Relaxed structures: V3Ir

Shear strain was applied to V3Ir between [001] and [110]. The strain is the decrease of the right angle between them, in hundredths of a radian. Only the atoms relaxed in the strained cells.

V3Ir (Pm-3n), relaxed in rev-vdW-DF2 (VASP):
{"group": "Pm-3n", "cell": {"a": 4.756}, "sites": [["Ir", "2a", 0, 0, 0], ["V", "6c", 0, 0.5, 0.25]]}

V3Ir (Pm-3n), relaxed in MS0 (VASP):
{"group": "Pm-3n", "cell": {"a": 4.739}, "sites": [["Ir", "2a", 0, 0, 0], ["V", "6c", 0, 0.5, 0.25]]}

V3Ir (Pm-3n), +0.75% shear strain between [001] and [110], relaxed in r2SCAN (our DFT code):
{"group": "C2/c", "cell": {"a": 6.726, "b": 6.726, "c": 4.756, "beta": 90.43}, "sites": [["Ir", "4d", 0.25, 0.25, 0.5], ["V", "4e", 0, 0.5, 0.75], ["V", "8f", 0.125, 0.125, 0]]}

V3Ir (Pm-3n), +0.75% shear strain between [001] and [110], relaxed in PBEsol (our DFT code):
{"group": "C2/c", "cell": {"a": 6.688, "b": 6.688, "c": 4.729, "beta": 90.43}, "sites": [["Ir", "4d", 0.25, 0.25, 0.5], ["V", "4e", 0, 0.4999, 0.75], ["V", "8f", 0.125, 0.125, 0.9999]]}

V3Ir (Pm-3n), +0.75% shear strain between [001] and [110], relaxed in MS0 (VASP):
{"group": "C2/c", "cell": {"a": 6.702, "b": 6.702, "c": 4.739, "beta": 90.43}, "sites": [["Ir", "4d", 0.25, 0.25, 0.5], ["V", "4e", 0, 0.5, 0.75], ["V", "8f", 0.125, 0.125, 0]]}

V3Ir (Pm-3n), +0.75% shear strain between [001] and [110], relaxed in HSE06 (our DFT code):
{"group": "C2/c", "cell": {"a": 6.694, "b": 6.694, "c": 4.733, "beta": 90.43}, "sites": [["Ir", "4d", 0.25, 0.25, 0.5], ["V", "4e", 0, 0.5, 0.25], ["V", "8f", 0.125, 0.125, 0]]}

V3Ir (Pm-3n), +1.5% shear strain between [001] and [110], relaxed in r2SCAN (our DFT code):
{"group": "C2/c", "cell": {"a": 6.726, "b": 6.726, "c": 4.756, "beta": 90.86}, "sites": [["Ir", "4d", 0.25, 0.25, 0.5], ["V", "4e", 0, 0.4999, 0.75], ["V", "8f", 0.125, 0.125, 0.9999]]}

V3Ir (Pm-3n), +1.5% shear strain between [001] and [110], relaxed in PBEsol (our DFT code):
{"group": "C2/c", "cell": {"a": 6.688, "b": 6.688, "c": 4.729, "beta": 90.86}, "sites": [["Ir", "4d", 0.25, 0.25, 0.5], ["V", "4e", 0, 0.4998, 0.75], ["V", "8f", 0.125, 0.125, 0.9998]]}

V3Ir (Pm-3n), +1.5% shear strain between [001] and [110], relaxed in MS0 (VASP):
{"group": "C2/c", "cell": {"a": 6.702, "b": 6.702, "c": 4.739, "beta": 90.86}, "sites": [["Ir", "4d", 0.25, 0.25, 0.5], ["V", "4e", 0, 0.5, 0.75], ["V", "8f", 0.125, 0.125, 0]]}

V3Ir (Pm-3n), +1.5% shear strain between [001] and [110], relaxed in HSE06 (our DFT code):
{"group": "C2/c", "cell": {"a": 6.694, "b": 6.694, "c": 4.733, "beta": 90.86}, "sites": [["Ir", "4d", 0.25, 0.25, 0.5], ["V", "4e", 0, 0.5, 0.25], ["V", "8f", 0.125, 0.125, 0]]}

V3Ir (Pm-3n), +2.25% shear strain between [001] and [110], relaxed in r2SCAN (our DFT code):
{"group": "C2/c", "cell": {"a": 6.726, "b": 6.726, "c": 4.756, "beta": 91.29}, "sites": [["Ir", "4d", 0.25, 0.25, 0.5], ["V", "4e", 0, 0.4999, 0.75], ["V", "8f", 0.125, 0.125, 0.9999]]}

V3Ir (Pm-3n), +2.25% shear strain between [001] and [110], relaxed in PBEsol (our DFT code):
{"group": "C2/c", "cell": {"a": 6.688, "b": 6.688, "c": 4.729, "beta": 91.29}, "sites": [["Ir", "4d", 0.25, 0.25, 0.5], ["V", "4e", 0, 0.4997, 0.75], ["V", "8f", 0.125, 0.125, 0.9997]]}

V3Ir (Pm-3n), +2.25% shear strain between [001] and [110], relaxed in rev-vdW-DF2 (VASP):
{"group": "C2/c", "cell": {"a": 6.726, "b": 6.726, "c": 4.756, "beta": 91.29}, "sites": [["Ir", "4d", 0.25, 0.25, 0.5], ["V", "4e", 0, 0.4998, 0.75], ["V", "8f", 0.125, 0.125, 0.9998]]}

V3Ir (Pm-3n), +2.25% shear strain between [001] and [110], relaxed in MS0 (VASP):
{"group": "C2/c", "cell": {"a": 6.702, "b": 6.702, "c": 4.739, "beta": 91.29}, "sites": [["Ir", "4d", 0.25, 0.25, 0.5], ["V", "4e", 0, 0.5, 0.75], ["V", "8f", 0.125, 0.125, 0]]}

V3Ir (Pm-3n), +2.25% shear strain between [001] and [110], relaxed in HSE06 (our DFT code):
{"group": "C2/c", "cell": {"a": 6.694, "b": 6.694, "c": 4.733, "beta": 91.29}, "sites": [["Ir", "4d", 0.25, 0.25, 0.5], ["V", "4e", 0, 0.5, 0.25], ["V", "8f", 0.125, 0.125, 0]]}

V3Ir (Pm-3n), +2.25% shear strain between [001] and [110], relaxed in HISS (our DFT code):
{"group": "C2/c", "cell": {"a": 6.67, "b": 6.67, "c": 4.717, "beta": 91.29}, "sites": [["Ir", "4d", 0.25, 0.25, 0.5], ["V", "4e", 0, 0.4999, 0.25], ["V", "8f", 0.125, 0.125, 0.0001]]}

V3Ir (Pm-3n), +2.25% shear strain between [001] and [110], relaxed in LDA (SIESTA):
{"group": "C2/c", "cell": {"a": 6.642, "b": 6.641, "c": 4.696, "beta": 91.29}, "sites": [["Ir", "4d", 0.25, 0.25, 0.5], ["V", "4e", 0, 0.4997, 0.75], ["V", "8f", 0.125, 0.125, 0.9997]]}
